WTaCN (I-4m2)

WTaCN was built from WMoCN (I-4m2; itself made from TiNbN2 by substitution) by replacing Mo by Ta.

How was it computed?
We optimised the atoms and lattice with plane-wave PBEsol in VASP, keeping the symmetry. For comparison we relaxed it with the machine-learned potential SevenNet-l3i5.

Computing times, on virtual CPUs of a shared server
Method | k-points | One run
PBEsol (VASP) | 12×12×12 | 2.3 min on 4 CPUs
r2SCAN (VASP) | 12×12×12 | 4.4 min on 4 CPUs
SevenNet-l3i5 | n/a | under 1 s on 1 CPU
One run is the wall time to compute the 8-atom cell from scratch, at fixed geometry with those k-points, plus any analysis of its bands, orbitals and charges, which differs between methods.

A machine-learned potential finds that this structure, once disturbed, distorts and gains at least 82 meV per atom. The density of states is a broadened average over interpolated bands, and can be 20% or more from the value at the Fermi level itself. The formation energy's elemental references include diamond-cubic C.

Where are the atoms?
The crystal is tetragonal (I-4m2). Its primitive cell in JSON:
{"lattice_angstrom": [[-2.1855, 2.1855, 4.3704], [2.1855, -2.1855, 4.3704], [2.1855, 2.1855, -4.3704]], "species": ["C", "C", "N", "N", "Ta", "Ta", "W", "W"], "fractional": [[0.0012, 0.5012, 0.5], [0.4988, 0.9988, 0.5], [0.7486, 0.7486, 0.0], [0.2514, 0.2514, 0.0], [0.0, 0.0, 0.0], [0.75, 0.25, 0.5], [0.25, 0.75, 0.5], [0.5, 0.5, 0.0]]}

What does the calculation predict?
Formation energy (eV/atom): PBEsol gives −0.374, SevenNet-l3i5 gives −0.275
Volume per atom (Å³): PBEsol gives 10.44, SevenNet-l3i5 gives 10.72
Density of states at E_F (states/eV per atom): PBEsol gives 0.48

It has no band gap in PBEsol, and the states at the Fermi level are mainly W d and Ta d.

What is known of its stability?
At 0 K, SevenNet-l3i5 finds it unstable, with imaginary vibration at the zone centre (down to 234i cm⁻¹).